Relaxed structures: PaCl4

Films of PaCl4 with (110) faces were cut to different thicknesses. Each has the bulk's composition, and bare surfaces. The in-plane lattice was held at the bulk's, and all atoms relaxed.

PaCl4 (I41/amd), spin-polarized, relaxed in PBEsol (our DFT code):
{"group": "I4_1/amd", "origin": 2, "cell": {"a": 8.29, "c": 7.484}, "sites": [["Cl", "16h", 0, 0.0638, 0.6975], ["Pa", "4b", 0, 0.25, 0.375]]}

PaCl4 (I41/amd), spin-polarized, relaxed in r2SCAN (VASP):
{"group": "I4_1/amd", "origin": 2, "cell": {"a": 8.394, "c": 7.582}, "sites": [["Cl", "16h", 0, 0.0616, 0.6985], ["Pa", "4b", 0, 0.25, 0.375]]}

The (110) surface of PaCl4 (I41/amd), 8.8 Å film, spin-polarized, relaxed in PBEsol (our DFT code):
15
Lattice="6.9544 -0.0001 0 -2.9279 6.3081 0 0 0 21.0452" pbc="T T F"
Cl 5.281 0.004 6.043
Cl -1.254 6.304 6.043
Pa 3.477 0 7.757
Cl 3.756 2.644 8.388
Cl 0.27 3.664 8.388
Cl 1.761 0.488 9.701
Cl 2.266 5.82 9.701
Pa 2.013 3.154 10.523
Cl -0.299 1.803 11.344
Cl 4.326 4.505 11.344
Cl 3.21 1.788 12.658
Cl 0.817 4.52 12.658
Pa -1.464 3.154 13.288
Cl 6.246 1.517 15.002
Cl -2.219 4.791 15.002

The (110) surface of PaCl4 (I41/amd), 8.8 Å film, spin-polarized, relaxed in r2SCAN (VASP):
15
Lattice="7.0429 0.0018 0 -2.9634 6.3891 0 0 0 21.0452" pbc="T T F"
Cl 1.692 0.077 5.977
Cl 2.388 6.314 5.977
Pa 3.521 0.001 7.685
Cl 3.804 2.691 8.378
Cl 0.276 3.7 8.378
Cl 1.811 0.503 9.691
Cl 2.268 5.888 9.691
Pa 2.04 3.195 10.523
Cl -0.306 1.855 11.354
Cl 4.386 4.536 11.354
Cl 3.24 1.807 12.668
Cl 0.84 4.583 12.668
Pa -1.482 3.195 13.36
Cl -0.642 1.567 15.068
Cl 4.722 4.824 15.068

The (110) surface of PaCl4 (I41/amd), 11.7 Å film, spin-polarized, relaxed in PBEsol (our DFT code):
20
Lattice="6.9544 -0.0001 0 -2.9279 6.3081 0 0 0 23.9762" pbc="T T F"
Cl 1.703 0.23 6.047
Cl 2.324 6.078 6.047
Pa 3.477 0 7.779
Cl 3.805 2.635 8.403
Cl 0.222 3.673 8.403
Cl 1.675 0.497 9.639
Cl 2.352 5.811 9.639
Pa 2.013 3.154 10.477
Cl -0.288 1.792 11.536
Cl 4.315 4.516 11.536
Cl 3.189 1.792 12.44
Cl 0.837 4.516 12.44
Pa -1.464 3.154 13.499
Cl 5.152 0.497 14.337
Cl -1.126 5.811 14.337
Cl 0.328 2.635 15.573
Cl 3.699 3.673 15.573
Pa 0 0 16.197
Cl 5.18 0.23 17.929
Cl -1.154 6.078 17.929
